Trigonal Cd7O3Te4 from first principles

This crystal was derived from Zn7S3Te4 (R3m; itself made from ZnTe by substitution) by replacing Zn by Cd, then replacing S by O.

We optimised the atoms and lattice with plane-wave r2SCAN in VASP, keeping the symmetry. For comparison we relaxed it with PBEsol (VASP) and the machine-learned potential MACE-MPA-0.

Computing times, on virtual CPUs of a shared Intel Xeon server
Method | k-points | One run
r2SCAN (VASP) | 8×8×8 | 5.4 min on 16 CPUs
PBEsol (VASP) | 8×8×8 | 3.5 min on 8 CPUs
mBEEF (VASP) | 8×8×8 | 5.7 min on 12 CPUs
MACE-MPA-0 | n/a | under 1 s on 1 CPU
One run is the wall time to compute the 14-atom cell from scratch, at fixed geometry with those k-points, plus any analysis of its bands, orbitals and charges, which differs between methods.

A machine-learned potential finds that this structure, once disturbed, distorts and gains at least 108 meV per atom. The density of states is a broadened average over interpolated bands, and can be 20% or more from the value at the Fermi level itself.

The crystal is trigonal (R3m). Its primitive cell in extended XYZ format, in Å:
14
Lattice="2.0763 3.5962 0 -2.0763 3.5962 0 0 -2.3975 24.4234" pbc="T T T"
O 0 2.397 14.207
O 0 4.795 11.645
O 0 2.397 4.823
Cd 0 2.397 22.947
Cd 0 4.795 18.795
Cd 0 0 14.567
Cd 0 2.397 12.029
Cd 0 4.795 9.48
Cd 0 0 5.284
Cd 0 2.397 2.666
Te 0 4.795 21.579
Te 0 0 17.44
Te 0 0 8.106
Te 0 4.795 1.289

Formation energy (eV/atom): r2SCAN gives −0.575, PBEsol gives −0.431, MACE-MPA-0 gives −0.540
Volume per atom (Å³): r2SCAN gives 26.05, PBEsol gives 25.33, MACE-MPA-0 gives 27.23
Density of states within 0.4 eV of E_F (states/eV per atom): r2SCAN gives 0.14, PBEsol gives 0.17

It has no band gap in r2SCAN, and the states at the Fermi level are mainly Te p.

At 0 K, MACE-MPA-0 finds it unstable, with imaginary vibration at the zone centre (down to 47i cm⁻¹).